Relaxed structures: RuPdZnPb

One point defect at a time was put into RuPdZnPb: Pd-on-Zn antisite; Pb-on-Ru antisite; Zn-on-Pb antisite. The perfect cell has 32 atoms. Its lattice was held, and the atoms relaxed.

A neutral Pd-on-Zn antisite in RuPdZnPb (P4mm), 32-atom cell, relaxed in PBEsol:
{"group": "I4mm", "cell": {"a": 9.124, "c": 12.335}, "sites": [["Pb", "2a", 0, 0, 0.0095], ["Pb", "2a", 0, 0, 0.495], ["Pb", "4b", 0, 0.5, 0.0079], ["Pb", "8c", 0.2498, 0.2498, 0.5052], ["Pd", "2a", 0, 0, 0.261], ["Pd", "8d", 0, 0.2469, 0.8621], ["Pd", "8d", 0, 0.268, 0.3634], ["Ru", "8d", 0, 0.248, 0.6324], ["Ru", "8d", 0, 0.2493, 0.1352], ["Zn", "2a", 0, 0, 0.7446], ["Zn", "4b", 0, 0.5, 0.2445], ["Zn", "8c", 0.2482, 0.2482, 0.248]]}

A neutral Pb-on-Ru antisite in RuPdZnPb (P4mm), 32-atom cell, relaxed in PBEsol:
{"group": "I4mm", "cell": {"a": 9.124, "c": 12.335}, "sites": [["Pb", "2a", 0, 0, 0.1656], ["Pb", "8d", 0, 0.2515, 0.9974], ["Pb", "8d", 0, 0.2516, 0.5065], ["Pd", "2a", 0, 0, 0.3792], ["Pd", "2a", 0, 0, 0.8509], ["Pd", "4b", 0, 0.5, 0.3657], ["Pd", "8c", 0.2497, 0.2497, 0.3592], ["Ru", "2a", 0, 0, 0.628], ["Ru", "4b", 0, 0.5, 0.1319], ["Ru", "8c", 0.2471, 0.2471, 0.1336], ["Zn", "8d", 0, 0.2497, 0.7452], ["Zn", "8d", 0, 0.273, 0.2533]]}

A neutral Zn-on-Pb antisite in RuPdZnPb (P4mm), 32-atom cell, relaxed in PBEsol:
{"group": "I4mm", "cell": {"a": 9.124, "c": 12.335}, "sites": [["Pb", "2a", 0, 0, 0.504], ["Pb", "4b", 0, 0.5, 0.0046], ["Pb", "8c", 0.2447, 0.2447, 0.0057], ["Pd", "8d", 0, 0.2377, 0.8656], ["Pd", "8d", 0, 0.2508, 0.3626], ["Ru", "8d", 0, 0.2462, 0.1336], ["Ru", "8d", 0, 0.2511, 0.6325], ["Zn", "2a", 0, 0, 0.0141], ["Zn", "2a", 0, 0, 0.243], ["Zn", "2a", 0, 0, 0.7455], ["Zn", "4b", 0, 0.5, 0.2474], ["Zn", "8c", 0.2492, 0.2492, 0.7474]]}
